Relaxed structures: Mn3Ga

The crystal structure of Mn3Ga was changed from P63/mmc to Fm-3m, Pmm2 or I4/mmm. The composition was held, and the atoms and the lattice relaxed within each structure's symmetry.

Mn3Ga (P63/mmc), spin-polarized, relaxed in r2SCAN:
{"group": "P6_3/mmc", "cell": {"a": 5.472, "c": 4.438}, "sites": [["Ga", "2d", "1/3", "2/3", 0.75], ["Mn", "6h", 0.1684, 0.3369, 0.25]]}

Mn3Ga (P63/mmc), spin-polarized, relaxed in HSE06:
{"group": "P6_3/mmc", "cell": {"a": 5.745, "c": 4.644}, "sites": [["Ga", "2d", "1/3", "2/3", 0.75], ["Mn", "6h", 0.1682, 0.3364, 0.25]]}

Mn3Ga (P63/mmc), spin-polarized, relaxed in HSE12s (doubtful):
{"group": "P6_3/mmc", "cell": {"a": 5.886, "c": 4.713}, "sites": [["Ga", "2d", "1/3", "2/3", 0.75], ["Mn", "6h", 0.1674, 0.3349, 0.25]]}

Mn3Ga (Fm-3m), spin-polarized, not the ground state, relaxed in r2SCAN:
{"group": "Fm-3m", "cell": {"a": 5.943}, "sites": [["Ga", "4b", 0, 0, 0.5], ["Mn", "4a", 0, 0, 0], ["Mn", "8c", 0.25, 0.25, 0.25]]}

Mn3Ga (Pmm2), spin-polarized, relaxed in PBEsol (doubtful):
{"group": "Pmm2", "cell": {"a": 2.61, "b": 4.111, "c": 4.32}, "sites": [["Ga", "1d", 0.5, 0.5, 0.8506], ["Mn", "1a", 0, 0, 0.0052], ["Mn", "1b", 0, 0.5, 0.3445], ["Mn", "1c", 0.5, 0, 0.5016]]}

Mn3Ga (Pmm2), spin-polarized, relaxed in HSE06:
{"group": "Pmm2", "cell": {"a": 2.896, "b": 4.579, "c": 5.024}, "sites": [["Ga", "1d", 0.5, 0.5, 0.8307], ["Mn", "1a", 0, 0, 0.019], ["Mn", "1b", 0, 0.5, 0.3397], ["Mn", "1c", 0.5, 0, 0.5126]]}

Mn3Ga (Pmm2), spin-polarized, relaxed in HSE12s:
{"group": "Pmm2", "cell": {"a": 3.071, "b": 4.62, "c": 5.123}, "sites": [["Ga", "1d", 0.5, 0.5, 0.8383], ["Mn", "1a", 0, 0, 0.0063], ["Mn", "1b", 0, 0.5, 0.3448], ["Mn", "1c", 0.5, 0, 0.5126]]}

Mn3Ga (I4/mmm), spin-polarized, not the ground state, relaxed in r2SCAN:
{"group": "I4/mmm", "cell": {"a": 3.851, "c": 6.95}, "sites": [["Ga", "2b", 0, 0, 0.5], ["Mn", "2a", 0, 0, 0], ["Mn", "4d", 0, 0.5, 0.25]]}

Mn3Ga (I4/mmm), spin-polarized, not the ground state, relaxed in PBEsol:
{"group": "I4/mmm", "cell": {"a": 3.699, "c": 6.777}, "sites": [["Ga", "2b", 0, 0, 0.5], ["Mn", "2a", 0, 0, 0], ["Mn", "4d", 0, 0.5, 0.25]]}
